Relaxed structures: Ba3Ti2SnO9

Biaxial strain was applied to Ba3Ti2SnO9 in the (001) plane. Positive strain is tensile. The atoms and the rest of the lattice relaxed, so that the only stress is the imposed one.

Ba3Ti2SnO9 (Cmmm), -1% biaxial strain in the (001) plane, relaxed in PBE (GPAW):
{"group": "Cmmm", "cell": {"a": 5.703, "b": 17.109, "c": 4.118}, "sites": [["Ba", "2c", 0, 0.5, 0.5], ["Ba", "4j", 0, 0.1693, 0.5], ["O", "2d", 0, 0, 0.5], ["O", "4e", 0.25, 0.25, 0], ["O", "4j", 0, 0.3313, 0.5], ["O", "8p", 0.2428, 0.4139, 0], ["Sn", "2a", 0, 0, 0], ["Ti", "4i", 0, 0.3322, 0]]}

Ba3Ti2SnO9 (Cmmm), -2% biaxial strain in the (001) plane, relaxed in PBE (GPAW):
{"group": "Cmmm", "cell": {"a": 5.645, "b": 16.937, "c": 4.15}, "sites": [["Ba", "2c", 0, 0.5, 0.5], ["Ba", "4j", 0, 0.1691, 0.5], ["O", "2d", 0, 0, 0.5], ["O", "4e", 0.25, 0.25, 0], ["O", "4j", 0, 0.3314, 0.5], ["O", "8p", 0.2429, 0.4139, 0], ["Sn", "2a", 0, 0, 0], ["Ti", "4i", 0, 0.3321, 0]]}

Ba3Ti2SnO9 (Cmmm), -3% biaxial strain in the (001) plane, relaxed in PBE (GPAW):
{"group": "Cmmm", "cell": {"a": 5.588, "b": 16.764, "c": 4.184}, "sites": [["Ba", "2c", 0, 0.5, 0.5], ["Ba", "4j", 0, 0.169, 0.5], ["O", "2d", 0, 0, 0.5], ["O", "4e", 0.25, 0.25, 0], ["O", "4j", 0, 0.3315, 0.5], ["O", "8p", 0.243, 0.4139, 0], ["Sn", "2a", 0, 0, 0], ["Ti", "4i", 0, 0.332, 0]]}

Ba3Ti2SnO9 (Cmmm), -3% biaxial strain in the (001) plane, other dimensions held, relaxed in PBE (GPAW):
{"group": "Cmmm", "cell": {"a": 5.588, "b": 16.764, "c": 4.088}, "sites": [["Ba", "2c", 0, 0.5, 0.5], ["Ba", "4j", 0, 0.1689, 0.5], ["O", "2d", 0, 0, 0.5], ["O", "4e", 0.25, 0.25, 0], ["O", "4j", 0, 0.3315, 0.5], ["O", "8p", 0.243, 0.4139, 0], ["Sn", "2a", 0, 0, 0], ["Ti", "4i", 0, 0.3321, 0]]}
